Relaxed structures: Sr5Mg

In Sr5Mg, every Mg atom was replaced by Al or In. Each began in the structure of Sr5Mg, and the atoms and the lattice relaxed within its symmetry.

Sr5Al (R32), unstable to distortion according to a learned potential, relaxed in PBEsol:
{"group": "R32", "cell": {"a": 6.796, "c": 19.152}, "sites": [["Al", "3b", 0, 0, 0.5], ["Sr", "6c", 0, 0, 0.1607], ["Sr", "9d", 0, 0.6456, 0]]}

Sr5In (R32), unstable to distortion according to a learned potential, relaxed in PBEsol:
{"group": "R32", "cell": {"a": 6.846, "c": 19.325}, "sites": [["In", "3b", 0, 0, 0.5], ["Sr", "6c", 0, 0, 0.1613], ["Sr", "9d", 0, 0.6476, 0]]}

Sr5Al (R32), held on the lattice of Sr5Mg, relaxed in r2SCAN:
{"group": "R32", "cell": {"a": 7.142, "c": 20.308}, "sites": [["Al", "3b", 0, 0, 0.5], ["Sr", "6c", 0, 0, 0.1608], ["Sr", "9d", 0, 0.6456, 0]]}

Sr5Al (R32), held on the lattice of Sr5Mg, relaxed in PBEsol:
{"group": "R32", "cell": {"a": 6.983, "c": 19.763}, "sites": [["Al", "3b", 0, 0, 0.5], ["Sr", "6c", 0, 0, 0.1618], ["Sr", "9d", 0, 0.6478, 0]]}
